Relaxed structures: RuAl

In RuAl, one Ru atom in 16 was replaced by Sc or Re. All runs used one cell of 32 atoms, in which the atoms and the lattice relaxed.

Sc substituting for Ru in RuAl (Pm-3m), 1 in 16, relaxed in r2SCAN:
{"group": "Fm-3m", "cell": {"a": 12.012}, "sites": [["Al", "32f", 0.1241, 0.1241, 0.3759], ["Al", "32f", 0.1322, 0.1322, 0.1322], ["Ru", "4b", 0, 0, 0.5], ["Ru", "8c", 0.25, 0.25, 0.25], ["Ru", "24d", 0, 0.25, 0.25], ["Ru", "24e", 0, 0, 0.2424], ["Sc", "4a", 0, 0, 0]]}

Sc substituting for Ru in RuAl (Pm-3m), 1 in 16, relaxed in PBEsol:
{"group": "Fm-3m", "cell": {"a": 11.982}, "sites": [["Al", "32f", 0.1239, 0.1239, 0.3761], ["Al", "32f", 0.1317, 0.1317, 0.1317], ["Ru", "4b", 0, 0, 0.5], ["Ru", "8c", 0.25, 0.25, 0.25], ["Ru", "24d", 0, 0.25, 0.25], ["Ru", "24e", 0, 0, 0.2427], ["Sc", "4a", 0, 0, 0]]}

Sc substituting for Ru in RuAl (Pm-3m), 1 in 16, relaxed in r2SCAN+SOC:
{"group": "Fm-3m", "cell": {"a": 12.011}, "sites": [["Al", "32f", 0.124, 0.124, 0.376], ["Al", "32f", 0.1322, 0.1322, 0.1322], ["Ru", "4b", 0, 0, 0.5], ["Ru", "8c", 0.25, 0.25, 0.25], ["Ru", "24d", 0, 0.25, 0.25], ["Ru", "24e", 0, 0, 0.2423], ["Sc", "4a", 0, 0, 0]]}

Sc substituting for Ru in RuAl (Pm-3m), 1 in 16, relaxed in HSE06:
{"group": "Fm-3m", "cell": {"a": 11.977}, "sites": [["Al", "32f", 0.1248, 0.1248, 0.3752], ["Al", "32f", 0.1333, 0.1333, 0.1333], ["Ru", "4b", 0, 0, 0.5], ["Ru", "8c", 0.25, 0.25, 0.25], ["Ru", "24d", 0, 0.25, 0.25], ["Ru", "24e", 0, 0, 0.2413], ["Sc", "4a", 0, 0, 0]]}

Re substituting for Ru in RuAl (Pm-3m), 1 in 16, relaxed in r2SCAN:
{"group": "Fm-3m", "cell": {"a": 11.947}, "sites": [["Al", "32f", 0.1244, 0.1244, 0.3756], ["Al", "32f", 0.1285, 0.1285, 0.1285], ["Re", "4a", 0, 0, 0], ["Ru", "4b", 0, 0, 0.5], ["Ru", "8c", 0.25, 0.25, 0.25], ["Ru", "24d", 0, 0.25, 0.25], ["Ru", "24e", 0, 0, 0.2444]]}

Re substituting for Ru in RuAl (Pm-3m), 1 in 16, relaxed in PBEsol:
{"group": "Fm-3m", "cell": {"a": 11.922}, "sites": [["Al", "32f", 0.1244, 0.1244, 0.3756], ["Al", "32f", 0.1281, 0.1281, 0.1281], ["Re", "4a", 0, 0, 0], ["Ru", "4b", 0, 0, 0.5], ["Ru", "8c", 0.25, 0.25, 0.25], ["Ru", "24d", 0, 0.25, 0.25], ["Ru", "24e", 0, 0, 0.245]]}

Re substituting for Ru in RuAl (Pm-3m), 1 in 16, relaxed in r2SCAN+SOC:
{"group": "Fm-3m", "cell": {"a": 11.948}, "sites": [["Al", "32f", 0.1243, 0.1243, 0.3757], ["Al", "32f", 0.1286, 0.1286, 0.1286], ["Re", "4a", 0, 0, 0], ["Ru", "4b", 0, 0, 0.5], ["Ru", "8c", 0.25, 0.25, 0.25], ["Ru", "24d", 0, 0.25, 0.25], ["Ru", "24e", 0, 0, 0.2442]]}

Re substituting for Ru in RuAl (Pm-3m), 1 in 16, relaxed in HSE06:
{"group": "Fm-3m", "cell": {"a": 11.91}, "sites": [["Al", "32f", 0.1242, 0.1242, 0.3758], ["Al", "32f", 0.1311, 0.1311, 0.1311], ["Re", "4a", 0, 0, 0], ["Ru", "4b", 0, 0, 0.5], ["Ru", "8c", 0.25, 0.25, 0.25], ["Ru", "24d", 0, 0.25, 0.25], ["Ru", "24e", 0, 0, 0.2393]]}
